Relaxed structures: Cd2SnO4

In Cd2SnO4, every Sn atom was replaced by Si, Ti or Hf. Each began in the structure of Cd2SnO4, and the atoms and the lattice relaxed within its symmetry.

Cd2SiO4 (Pbam), relaxed in PBE:
{"group": "Pbam", "cell": {"a": 5.476, "b": 9.718, "c": 2.941}, "sites": [["Cd", "4h", 0.0557, 0.3278, 0.5], ["O", "4g", 0.117, 0.8297, 0], ["O", "4h", 0.2084, 0.0416, 0.5], ["Si", "2a", 0, 0, 0]]}

Cd2TiO4 (Pbam), held on the lattice of Cd2SnO4, relaxed in PBE:
{"group": "Pbam", "cell": {"a": 5.645, "b": 10.111, "c": 3.241}, "sites": [["Cd", "4h", 0.0253, 0.3111, 0.5], ["O", "4g", 0.1878, 0.8346, 0], ["O", "4h", 0.1898, 0.0684, 0.5], ["Ti", "2a", 0, 0, 0]]}
